Relaxed structures: Ga3AlPAs3

One point defect at a time was put into Ga3AlPAs3: Al vacancy; Ga-on-P antisite. The perfect cell has 32 atoms. Its lattice was held, and the atoms relaxed.

A neutral Al vacancy in Ga3AlPAs3 (Pm), 32-atom cell, spin-polarized, relaxed in PBEsol (VASP):
31
Lattice="-5.5978 7.9406 -0.0012 -5.5978 -7.9406 -0.0012 -5.5961 0 7.9424" pbc="T T T"
As -9.804 0 0.013
As -7.012 -5.973 2.022
Ga -5.567 -3.975 2.041
As -6.997 -1.971 2.012
Ga -5.524 0 1.986
As -6.997 1.971 2.012
Ga -5.567 3.975 2.041
As -7.012 5.973 2.022
Ga -11.142 0 2.1
Ga -8.434 -5.97 4.03
P -9.785 -3.966 3.98
Ga -8.509 -1.941 3.977
P -4.192 0 3.962
Ga -8.509 1.941 3.977
P -9.785 3.966 3.98
Ga -8.434 5.97 4.03
P -9.866 0 4.07
Al -11.198 -3.874 5.901
As -7.012 -2.02 5.929
As -12.47 -1.737 5.93
Al -5.586 0 5.899
As -12.47 1.737 5.93
As -7.012 2.02 5.929
Al -11.198 3.874 5.901
As -9.944 0 7.767
As -9.785 -3.971 7.932
Ga -13.923 -1.964 7.893
Ga -8.423 -1.927 7.938
Ga -8.423 1.927 7.938
Ga -13.923 1.964 7.893
As -9.785 3.971 7.932

A neutral Ga-on-P antisite in Ga3AlPAs3 (Pm), 32-atom cell, spin-polarized, relaxed in PBEsol (VASP):
32
Lattice="-5.5978 7.9406 -0.0012 -5.5978 -7.9406 -0.0012 -5.5961 0 7.9424" pbc="T T T"
As -4.204 -3.973 0.004
Ga -2.77 -2.002 0.013
Ga -2.77 2.002 0.013
As -4.204 3.973 0.004
As -4.175 0 0.097
Ga -11.1 0 1.937
As -6.968 -5.968 2.001
Ga -5.577 -3.962 2.04
As -7.032 -1.986 2.036
As -7.032 1.986 2.036
Ga -5.577 3.962 2.04
As -6.968 5.968 2.001
Ga -5.607 0 2.084
Ga -9.768 0 3.929
Ga -8.437 -6.008 3.951
P -9.799 -4.074 3.961
Ga -8.541 -2.095 4
P -4.196 0 3.962
Ga -8.541 2.095 4
P -9.799 4.074 3.961
Ga -8.437 6.008 3.951
Al -5.613 0 5.846
Al -11.162 -3.982 5.901
As -12.572 -1.98 5.917
As -7.018 -2 5.926
As -12.572 1.98 5.917
As -7.018 2 5.926
Al -11.162 3.982 5.901
Al -11.131 0 6.034
As -15.388 0 7.834
Ga -13.968 -1.983 7.938
Ga -13.968 1.983 7.938
